Relaxed structures: RuCoCu2Al6

One point defect at a time was put into RuCoCu2Al6: Cu vacancy (next to 8 Al and 3 Co); H interstitial. The perfect cell has 30 atoms. Its lattice was held, and the atoms relaxed.

RuCoCu2Al6 (P3m1), relaxed in r2SCAN+rVV10:
{"group": "P3m1", "cell": {"a": 4.088, "c": 9.962}, "sites": [["Al", "1a", 0, 0, 0.1884], ["Al", "1a", 0, 0, 0.6764], ["Al", "1b", "1/3", "2/3", 0.33], ["Al", "1b", "1/3", "2/3", 0.8233], ["Al", "1c", "2/3", "1/3", 0.4774], ["Al", "1c", "2/3", "1/3", 0.9858], ["Co", "1a", 0, 0, 0.4321], ["Cu", "1b", "1/3", "2/3", 0.0824], ["Cu", "1b", "1/3", "2/3", 0.5724], ["Ru", "1a", 0, 0, 0.9317]]}

A neutral Cu vacancy (next to 8 Al and 3 Co) in RuCoCu2Al6 (P3m1), 30-atom cell, relaxed in r2SCAN:
{"group": "P31m", "cell": {"a": 7.096, "c": 9.978}, "sites": [["Al", "1a", 0, 0, 0.3446], ["Al", "1a", 0, 0, 0.8327], ["Al", "2b", "1/3", "2/3", 0.3288], ["Al", "2b", "1/3", "2/3", 0.8231], ["Al", "3c", 0, 0.3262, 0.4773], ["Al", "3c", 0, 0.3354, 0.9863], ["Al", "3c", 0, 0.654, 0.6737], ["Al", "3c", 0, 0.6698, 0.1883], ["Co", "3c", 0, 0.6624, 0.4321], ["Cu", "1a", 0, 0, 0.087], ["Cu", "2b", "1/3", "2/3", 0.0808], ["Cu", "2b", "1/3", "2/3", 0.5709], ["Ru", "3c", 0, 0.6689, 0.9277]]}

A neutral Cu vacancy (next to 8 Al and 3 Co) in RuCoCu2Al6 (P3m1), 30-atom cell, relaxed in PBEsol:
{"group": "P31m", "cell": {"a": 7.082, "c": 9.968}, "sites": [["Al", "1a", 0, 0, 0.1717], ["Al", "1a", 0, 0, 0.656], ["Al", "2b", "1/3", "2/3", 0.1776], ["Al", "2b", "1/3", "2/3", 0.6716], ["Al", "3c", 0, 0.3248, 0.5203], ["Al", "3c", 0, 0.3353, 0.0125], ["Al", "3c", 0, 0.6583, 0.3264], ["Al", "3c", 0, 0.6697, 0.8119], ["Co", "3c", 0, 0.6615, 0.5683], ["Cu", "1a", 0, 0, 0.9148], ["Cu", "2b", "1/3", "2/3", 0.4293], ["Cu", "2b", "1/3", "2/3", 0.9197], ["Ru", "3c", 0, 0.6688, 0.0717]]}

A neutral Cu vacancy (next to 8 Al and 3 Co) in RuCoCu2Al6 (P3m1), 30-atom cell, relaxed in r2SCAN+rVV10:
{"group": "P31m", "cell": {"a": 7.08, "c": 9.962}, "sites": [["Al", "1a", 0, 0, 0.1687], ["Al", "1a", 0, 0, 0.6558], ["Al", "2b", "1/3", "2/3", 0.1771], ["Al", "2b", "1/3", "2/3", 0.6714], ["Al", "3c", 0, 0.3258, 0.522], ["Al", "3c", 0, 0.3354, 0.013], ["Al", "3c", 0, 0.6551, 0.3265], ["Al", "3c", 0, 0.6699, 0.8117], ["Co", "3c", 0, 0.6622, 0.568], ["Cu", "1a", 0, 0, 0.9136], ["Cu", "2b", "1/3", "2/3", 0.4292], ["Cu", "2b", "1/3", "2/3", 0.9193], ["Ru", "3c", 0, 0.6689, 0.0723]]}

A neutral H interstitial in RuCoCu2Al6 (P3m1), 30-atom cell, relaxed in r2SCAN:
31
Lattice="6.1454 -3.5481 0 0 -7.0961 0 0 0 -9.9782" pbc="T T T"
Cu 0.058 -4.764 -9.125
Cu 4.146 -4.756 -9.113
Cu 2.095 -1.212 -9.113
Al 4.211 -7.162 -8.122
Al 0.052 -7.118 -8.075
Al 2.093 -3.582 -8.075
H 3.103 -6.522 -6.652
Al 4.149 -4.677 -6.65
Al 2.028 -1.254 -6.65
Al 0.062 -4.767 -6.649
Co 4.086 -7.09 -5.675
Co 0.028 -7.111 -5.628
Co 2.075 -3.565 -5.628
Al 4.119 -9.466 -5.176
Al 0.015 -2.382 -5.176
Al 2.041 -5.909 -5.057
Cu 6.137 -8.274 -4.235
Cu 4.121 -4.741 -4.23
Cu 2.07 -1.199 -4.23
Al 4.121 -7.11 -3.193
Al 2.076 -3.554 -3.19
Al 0.019 -0.021 -3.19
Al 4.134 -4.752 -1.725
Al 0.032 -4.749 -1.736
Al 2.085 -1.204 -1.725
Ru 0.044 -7.113 -0.653
Ru 4.139 -7.12 -0.655
Ru 2.085 -3.577 -0.653
Al 2.096 -5.941 -0.118
Al 0.043 -2.383 -0.136
Al 4.134 -2.394 -0.136

A neutral H interstitial in RuCoCu2Al6 (P3m1), 30-atom cell, relaxed in PBEsol:
31
Lattice="6.1331 -3.541 0 0 -7.0819 0 0 0 -9.9681" pbc="T T T"
Cu 0.059 -4.755 -9.122
Cu 4.139 -4.747 -9.11
Cu 2.092 -1.211 -9.11
Al 0.052 -7.104 -8.068
Al 4.206 -7.15 -8.115
Al 2.09 -3.575 -8.068
H 3.08 -6.5 -6.657
Al 0.066 -4.759 -6.647
Al 4.14 -4.669 -6.649
Al 2.024 -1.251 -6.649
Co 4.075 -7.074 -5.669
Co 0.028 -7.097 -5.62
Co 2.071 -3.558 -5.62
Al 4.111 -9.446 -5.166
Al 0.014 -2.378 -5.166
Al 2.037 -5.897 -5.037
Cu 6.124 -8.257 -4.235
Cu 4.114 -4.73 -4.23
Cu 2.064 -1.198 -4.23
Al 4.113 -7.096 -3.19
Al 2.073 -3.545 -3.185
Al 0.018 -0.023 -3.185
Al 0.034 -4.741 -1.738
Al 4.126 -4.743 -1.727
Al 2.081 -1.201 -1.727
Ru 0.045 -7.098 -0.652
Ru 4.132 -7.107 -0.655
Ru 2.081 -3.572 -0.652
Al 2.094 -5.93 -0.1
Al 0.044 -2.378 -0.124
Al 4.126 -2.39 -0.124

A neutral H interstitial in RuCoCu2Al6 (P3m1), 30-atom cell, relaxed in r2SCAN+rVV10:
31
Lattice="6.1317 -3.5401 0 0 -7.0802 0 0 0 -9.9617" pbc="T T T"
Cu 0.057 -4.753 -9.112
Cu 4.137 -4.746 -9.1
Cu 2.091 -1.209 -9.1
Al 0.052 -7.102 -8.062
Al 4.201 -7.146 -8.108
Al 2.089 -3.574 -8.062
H 3.091 -6.505 -6.642
Al 0.062 -4.756 -6.64
Al 4.139 -4.667 -6.641
Al 2.024 -1.251 -6.641
Co 4.077 -7.074 -5.666
Co 0.029 -7.095 -5.619
Co 2.071 -3.558 -5.619
Al 4.11 -9.445 -5.165
Al 0.015 -2.377 -5.165
Al 2.037 -5.896 -5.044
Cu 6.123 -8.255 -4.23
Cu 4.113 -4.73 -4.225
Cu 2.065 -1.196 -4.225
Al 4.112 -7.094 -3.189
Al 2.072 -3.545 -3.186
Al 0.019 -0.022 -3.186
Al 0.033 -4.739 -1.735
Al 4.124 -4.741 -1.724
Al 2.081 -1.201 -1.724
Ru 0.044 -7.097 -0.652
Ru 4.13 -7.105 -0.655
Ru 2.08 -3.57 -0.652
Al 2.092 -5.928 -0.11
Al 0.043 -2.378 -0.13
Al 4.125 -2.389 -0.13
